Relaxed structures: HfWO4

A uniaxial stress strained HfWO4 along [001]. Positive strain is tensile. Indices refer to the conventional cell of the ordered crystal (Pc). The atoms and the rest of the lattice relaxed, so that the only stress is the imposed one.

HfWO4 (Pc), +1% uniaxial strain along [001], relaxed in PBEsol (GPAW):
{"group": "Pc", "cell": {"a": 5.007, "b": 4.989, "c": 5.349, "beta": 102.67}, "sites": [["Hf", "2a", 0.2884, 0.1961, 0.7094], ["O", "2a", 0.0522, 0.0734, 0.3543], ["O", "2a", 0.4424, 0.4992, 0.9864], ["O", "2a", 0.5767, 0.0001, 0.5181], ["O", "2a", 0.922, 0.4329, 0.6338], ["W", "2a", 0.7182, 0.2963, 0.298]]}

HfWO4 (Pc), +2% uniaxial strain along [001], relaxed in PBEsol (GPAW):
{"group": "Pc", "cell": {"a": 5.001, "b": 4.962, "c": 5.402, "beta": 102.87}, "sites": [["Hf", "2a", 0.2887, 0.1956, 0.7092], ["O", "2a", 0.0517, 0.0713, 0.3568], ["O", "2a", 0.4423, 0.4994, 0.9856], ["O", "2a", 0.5772, 0.0004, 0.5189], ["O", "2a", 0.9223, 0.4359, 0.6311], ["W", "2a", 0.7179, 0.2962, 0.2983]]}

HfWO4 (Pc), +3% uniaxial strain along [001], relaxed in PBEsol (GPAW):
{"group": "Pc", "cell": {"a": 4.994, "b": 4.935, "c": 5.455, "beta": 103.05}, "sites": [["Hf", "2a", 0.2891, 0.1951, 0.709], ["O", "2a", 0.0513, 0.0695, 0.3592], ["O", "2a", 0.4419, 0.4996, 0.9848], ["O", "2a", 0.5778, 0.0005, 0.5196], ["O", "2a", 0.9224, 0.4387, 0.6288], ["W", "2a", 0.7175, 0.2961, 0.2986]]}

HfWO4 (Pc), +3% uniaxial strain along [001], other dimensions held, relaxed in PBEsol (GPAW):
{"group": "Pc", "cell": {"a": 5.021, "b": 5.014, "c": 5.456, "beta": 102.83}, "sites": [["Hf", "2a", 0.2888, 0.1958, 0.7088], ["O", "2a", 0.0527, 0.0724, 0.3572], ["O", "2a", 0.4433, 0.4982, 0.9859], ["O", "2a", 0.575, 0.0003, 0.5187], ["O", "2a", 0.921, 0.435, 0.6304], ["W", "2a", 0.7192, 0.2967, 0.299]]}
